Relaxed structures: LiAgCl2

In LiAgCl2, every Ag atom was replaced by Na or Au. Each began in the structure of LiAgCl2, and the atoms and the lattice relaxed within its symmetry.

LiNaCl2 (I-42d), relaxed in PBEsol:
{"group": "I-42d", "cell": {"a": 5.959, "c": 10.889}, "sites": [["Cl", "8d", 0.206, 0.75, 0.125], ["Li", "4a", 0, 0, 0], ["Na", "4b", 0, 0, 0.5]]}

LiAuCl2 (I-42d), unstable to distortion according to a learned potential, relaxed in PBEsol:
{"group": "I-42d", "cell": {"a": 5.57, "c": 11.568}, "sites": [["Au", "4b", 0, 0, 0.5], ["Cl", "8d", 0.2222, 0.75, 0.125], ["Li", "4a", 0, 0, 0]]}

LiAuCl2 (I-42d), unstable to distortion according to a learned potential, relaxed in r2SCAN+D3(BJ):
{"group": "I-42d", "cell": {"a": 5.73, "c": 10.923}, "sites": [["Au", "4b", 0, 0, 0.5], ["Cl", "8d", 0.2137, 0.75, 0.125], ["Li", "4a", 0, 0, 0]]}

LiAuCl2 (I-42d), held on the lattice of LiAgCl2, relaxed in r2SCAN:
{"group": "I-42d", "cell": {"a": 5.793, "c": 11.071}, "sites": [["Au", "4b", 0, 0, 0.5], ["Cl", "8d", 0.2169, 0.75, 0.125], ["Li", "4a", 0, 0, 0]]}

LiAuCl2 (I-42d), held on the lattice of LiAgCl2, relaxed in PBEsol:
{"group": "I-42d", "cell": {"a": 5.665, "c": 11.239}, "sites": [["Au", "4b", 0, 0, 0.5], ["Cl", "8d", 0.2227, 0.75, 0.125], ["Li", "4a", 0, 0, 0]]}

LiAuCl2 (I-42d), held on the lattice of LiAgCl2, relaxed in r2SCAN+D3(BJ):
{"group": "I-42d", "cell": {"a": 5.777, "c": 10.836}, "sites": [["Au", "4b", 0, 0, 0.5], ["Cl", "8d", 0.2146, 0.75, 0.125], ["Li", "4a", 0, 0, 0]]}
